Relaxed structures: InN

In InN, one N atom in 16 was replaced by C or Si. All runs used one cell of 32 atoms, in which the atoms and the lattice relaxed.

InN (F-43m), relaxed in WC (SIESTA):
{"group": "F-43m", "cell": {"a": 5.035}, "sites": [["In", "4a", 0, 0, 0], ["N", "4c", 0.25, 0.25, 0.25]]}

C substituting for N in InN (F-43m), 1 in 16, relaxed in PBEsol (VASP):
{"group": "I-43m", "cell": {"a": 9.993}, "sites": [["C", "2a", 0, 0, 0], ["In", "8c", 0.125, 0.125, 0.125], ["In", "24g", 0.1244, 0.1244, 0.6259], ["N", "6b", 0, 0, 0.5], ["N", "24g", 0.0006, 0.2512, 0.2512]]}

C substituting for N in InN (F-43m), 1 in 16, relaxed in WC (SIESTA):
{"group": "I-43m", "cell": {"a": 10.082}, "sites": [["C", "2a", 0, 0, 0], ["In", "8c", 0.1246, 0.1246, 0.1246], ["In", "24g", 0.1244, 0.1244, 0.6258], ["N", "6b", 0, 0, 0.5], ["N", "24g", 0.0005, 0.2511, 0.2511]]}

Si substituting for N in InN (F-43m), 1 in 16, relaxed in PBEsol (VASP):
{"group": "I-43m", "cell": {"a": 10.101}, "sites": [["In", "8c", 0.1411, 0.1411, 0.1411], ["In", "24g", 0.1215, 0.1215, 0.6268], ["N", "6b", 0, 0, 0.5], ["N", "24g", 0.0002, 0.2559, 0.2559], ["Si", "2a", 0, 0, 0]]}

Si substituting for N in InN (F-43m), 1 in 16, relaxed in WC (SIESTA):
{"group": "I-43m", "cell": {"a": 10.192}, "sites": [["In", "8c", 0.1409, 0.1409, 0.1409], ["In", "24g", 0.1216, 0.1216, 0.6266], ["N", "6b", 0, 0, 0.5], ["N", "24g", 0, 0.2558, 0.2558], ["Si", "2a", 0, 0, 0]]}
